Relaxed structures: LaAgCuGe2

Films of LaAgCuGe2 with (100) faces were cut to different thicknesses. Each has the bulk's composition, and bare surfaces. The in-plane lattice was held at the bulk's, and all atoms relaxed.

LaAgCuGe2 (I-4m2), relaxed in PBEsol:
{"group": "I-4m2", "cell": {"a": 4.254, "c": 10.486}, "sites": [["Ag", "2c", 0, 0.5, 0.25], ["Cu", "2d", 0, 0.5, 0.75], ["Ge", "4e", 0, 0, 0.3817], ["La", "2a", 0, 0, 0]]}

The (100) surface of LaAgCuGe2 (I-4m2), 4.3 Å film, relaxed in r2SCAN:
10
Lattice="10.595 0 0 0 4.2992 0 0 0 15.1269" pbc="T T F"
Ag 8.041 0 5.992
Ge 9.548 2.15 6.2
Ge 1.466 2.15 6.846
La 4.895 2.15 6.773
Cu 2.537 0 7.225
Cu 7.834 2.15 7.902
Ge 6.764 0 8.281
La 10.193 0 8.354
Ge 4.251 0 8.927
Ag 2.744 2.15 9.135

The (100) surface of LaAgCuGe2 (I-4m2), 4.3 Å film, relaxed in PBEsol:
10
Lattice="10.4859 0 0 0 4.2535 0 0 0 15.1269" pbc="T T F"
Ag 7.903 0 6.087
Ge 9.397 2.127 6.208
Ge 1.462 2.127 6.739
La 4.914 2.127 6.803
Cu 2.54 0 7.128
Cu 7.782 2.127 7.998
La 10.157 0 8.324
Ge 6.705 0 8.387
Ge 4.154 0 8.919
Ag 2.66 2.127 9.04

The (100) surface of LaAgCuGe2 (I-4m2), 6.4 Å film, relaxed in r2SCAN:
15
Lattice="10.595 0 0 0 4.2992 0 0 0 17.2538" pbc="T T F"
Ge 1.321 2.15 6.227
Ge 9.441 2.15 6.438
Ag 8.041 0 6.457
La 5.265 2.15 6.676
Cu 2.437 0 6.753
Ge 4.074 0 8.627
Ge 6.609 0 8.627
La 10.553 0 8.627
Ag 2.5 2.15 8.627
Cu 8.015 2.15 8.627
Cu 2.437 0 10.501
La 5.265 2.15 10.578
Ag 8.041 0 10.797
Ge 9.441 2.15 10.816
Ge 1.321 2.15 11.026

The (100) surface of LaAgCuGe2 (I-4m2), 6.4 Å film, relaxed in PBEsol:
15
Lattice="10.4859 0 0 0 4.2535 0 0 0 17.2538" pbc="T T F"
Ge 1.334 2.127 6.225
Ag 7.94 0 6.476
Ge 9.333 2.127 6.471
La 5.196 2.127 6.676
Cu 2.436 0 6.751
Ge 4.023 0 8.627
Ge 6.539 0 8.627
La 10.456 0 8.627
Ag 2.478 2.127 8.627
Cu 7.914 2.127 8.627
Cu 2.436 0 10.503
La 5.196 2.127 10.577
Ag 7.94 0 10.778
Ge 9.333 2.127 10.782
Ge 1.334 2.127 11.029

The (100) surface of LaAgCuGe2 (I-4m2), 8.5 Å film, relaxed in r2SCAN:
20
Lattice="10.595 0 0 0 4.2992 0 0 0 19.3807" pbc="T T F"
Ag 8.274 0 6.442
Ge 1.498 2.15 6.396
Ge 9.651 2.15 6.441
La 4.748 2.15 6.624
Cu 2.528 0 6.765
Ge 6.461 0 8.262
Cu 7.928 2.15 8.353
La 0.086 0 8.684
Ge 3.977 0 8.737
Ag 2.527 2.15 8.948
Ag 7.825 0 10.432
Ge 9.275 2.15 10.643
La 5.383 2.15 10.697
Cu 2.631 0 11.028
Ge 1.163 2.15 11.119
Cu 7.826 2.15 12.616
La 10.045 0 12.757
Ge 4.353 0 12.939
Ag 2.977 2.15 12.939
Ge 6.795 0 12.985

The (100) surface of LaAgCuGe2 (I-4m2), 8.5 Å film, relaxed in PBEsol:
20
Lattice="10.4859 0 0 0 4.2535 0 0 0 19.3807" pbc="T T F"
Ge 1.497 2.127 6.378
Ag 8.15 0 6.47
Ge 9.521 2.127 6.466
La 4.758 2.127 6.647
Cu 2.527 0 6.789
Ge 6.404 0 8.315
Cu 7.835 2.127 8.398
La 0.073 0 8.687
Ge 3.929 0 8.772
Ag 2.493 2.127 8.893
Ag 7.736 0 10.488
Ge 9.172 2.127 10.609
La 5.316 2.127 10.694
Cu 2.592 0 10.983
Ge 1.161 2.127 11.065
Cu 7.769 2.127 12.592
La 10.001 0 12.733
Ge 4.278 0 12.915
Ag 2.907 2.127 12.911
Ge 6.74 0 13.002
